Computed properties of TaNb3S8 (Imm2)

TaNb3S8 was derived from TaS2 (P63/mmc) by replacing 75% of the Ta by Nb in an ordered pattern.

Method
The geometry is from r2SCAN+D3(BJ) (VASP, 450 eV cutoff) under symmetry constraints.

Computing times, on virtual CPUs of a shared Intel Xeon server
Method | k-points | One run
r2SCAN+D3(BJ) (VASP) | 9×9×9 | 4.7 min on 8 CPUs
One run is the wall time to compute the 12-atom cell from scratch, at fixed geometry with those k-points, plus any analysis of its bands, orbitals and charges, which differs between methods.

The formation energy's elemental references include the S8 molecule. The density of states is a broadened average over interpolated bands, and can be 20% or more from the value at the Fermi level itself.

Structure
The crystal is orthorhombic (Imm2). Its primitive cell in fractional coordinates:
a, b, c = 3.326, 5.77, 12.426 Å; α, β, γ = 103.43°, 97.69°, 90°
S 0.9398 0.2734 0.8796
S 0.4398 0.7734 0.8795
S 0.0593 0.7256 0.1186
S 0.5612 0.2283 0.1225
S 0.1907 0.857 0.3814
S 0.6888 0.3559 0.3775
S 0.8102 0.1439 0.6205
S 0.3102 0.6438 0.6204
Nb 0.875 0.8749 0.7501
Nb 0.375 0.3749 0.7499
Nb 0.625 0.6331 0.25
Ta 0.125 0.1158 0.25

Properties
Property | r2SCAN+D3(BJ)
Formation energy (eV/atom) | −1.273
Volume per atom (Å³) | 19.15
Density of states within 0.4 eV of E_F (states/eV per atom) | 0.65

It has no band gap in r2SCAN+D3(BJ), and the states at the Fermi level are mainly Nb d and S p.